Relaxed structures: BaSr2Ti3O9

In BaSr2Ti3O9, one Ti atom in 6 (site 1 of 2) was replaced by Zr, Nb or Hf. All runs used one cell of 30 atoms, in which the atoms and the lattice relaxed.

Zr substituting for Ti (site 1 of 2) in BaSr2Ti3O9 (P-3m1), 1 in 6, relaxed in r2SCAN (VASP):
{"group": "P-3m1", "cell": {"a": 5.629, "c": 13.788}, "sites": [["Ba", "2c", 0, 0, 0.2545], ["O", "6i", 0.0017, 0.5008, 0.2535], ["O", "6i", 0.168, 0.3359, 0.4195], ["O", "6i", 0.1731, 0.3462, 0.9131], ["Sr", "2d", "1/3", "2/3", 0.0883], ["Sr", "2d", "1/3", "2/3", 0.5809], ["Ti", "1b", 0, 0, 0.5], ["Ti", "2d", "1/3", "2/3", 0.3361], ["Ti", "2d", "1/3", "2/3", 0.8293], ["Zr", "1a", 0, 0, 0]]}

Zr substituting for Ti (site 1 of 2) in BaSr2Ti3O9 (P-3m1), 1 in 6, relaxed in PBEsol (VASP):
{"group": "P-3m1", "cell": {"a": 5.599, "c": 13.722}, "sites": [["Ba", "2c", 0, 0, 0.2545], ["O", "6i", 0.0017, 0.5008, 0.2537], ["O", "6i", 0.1679, 0.3357, 0.4195], ["O", "6i", 0.173, 0.346, 0.9128], ["Sr", "2d", "1/3", "2/3", 0.0885], ["Sr", "2d", "1/3", "2/3", 0.5808], ["Ti", "1b", 0, 0, 0.5], ["Ti", "2d", "1/3", "2/3", 0.3362], ["Ti", "2d", "1/3", "2/3", 0.8289], ["Zr", "1a", 0, 0, 0]]}

Nb substituting for Ti (site 1 of 2) in BaSr2Ti3O9 (P-3m1), 1 in 6, relaxed in r2SCAN (VASP):
{"group": "P-3m1", "cell": {"a": 5.605, "c": 13.742}, "sites": [["Ba", "2c", 0, 0, 0.2538], ["Nb", "1a", 0, 0, 0], ["O", "6i", 0.0001, 0.5001, 0.7501], ["O", "6i", 0.1683, 0.3365, 0.4185], ["O", "6i", 0.1686, 0.3372, 0.9177], ["Sr", "2d", "1/3", "2/3", 0.0866], ["Sr", "2d", "1/3", "2/3", 0.5803], ["Ti", "1b", 0, 0, 0.5], ["Ti", "2d", "1/3", "2/3", 0.3367], ["Ti", "2d", "1/3", "2/3", 0.8276]]}

Nb substituting for Ti (site 1 of 2) in BaSr2Ti3O9 (P-3m1), 1 in 6, relaxed in PBEsol (VASP):
{"group": "P-3m1", "cell": {"a": 5.574, "c": 13.669}, "sites": [["Ba", "2c", 0, 0, 0.2539], ["Nb", "1a", 0, 0, 0], ["O", "6i", 0.0002, 0.5001, 0.25], ["O", "6i", 0.1681, 0.3362, 0.4184], ["O", "6i", 0.1688, 0.3376, 0.9174], ["Sr", "2d", "1/3", "2/3", 0.0869], ["Sr", "2d", "1/3", "2/3", 0.5802], ["Ti", "1b", 0, 0, 0.5], ["Ti", "2d", "1/3", "2/3", 0.3366], ["Ti", "2d", "1/3", "2/3", 0.8275]]}

Hf substituting for Ti (site 1 of 2) in BaSr2Ti3O9 (P-3m1), 1 in 6, relaxed in r2SCAN (VASP):
{"group": "P-3m1", "cell": {"a": 5.62, "c": 13.759}, "sites": [["Ba", "2c", 0, 0, 0.2539], ["Hf", "1a", 0, 0, 0], ["O", "6i", 0.0013, 0.5007, 0.2528], ["O", "6i", 0.168, 0.336, 0.4193], ["O", "6i", 0.1722, 0.3443, 0.9142], ["Sr", "2d", "1/3", "2/3", 0.0872], ["Sr", "2d", "1/3", "2/3", 0.5812], ["Ti", "1b", 0, 0, 0.5], ["Ti", "2d", "1/3", "2/3", 0.3356], ["Ti", "2d", "1/3", "2/3", 0.8304]]}

Hf substituting for Ti (site 1 of 2) in BaSr2Ti3O9 (P-3m1), 1 in 6, relaxed in PBEsol (VASP):
{"group": "P-3m1", "cell": {"a": 5.592, "c": 13.696}, "sites": [["Ba", "2c", 0, 0, 0.254], ["Hf", "1a", 0, 0, 0], ["O", "6i", 0.0013, 0.5007, 0.253], ["O", "6i", 0.1679, 0.3358, 0.4193], ["O", "6i", 0.1722, 0.3444, 0.9138], ["Sr", "2d", "1/3", "2/3", 0.0876], ["Sr", "2d", "1/3", "2/3", 0.5811], ["Ti", "1b", 0, 0, 0.5], ["Ti", "2d", "1/3", "2/3", 0.3358], ["Ti", "2d", "1/3", "2/3", 0.8299]]}
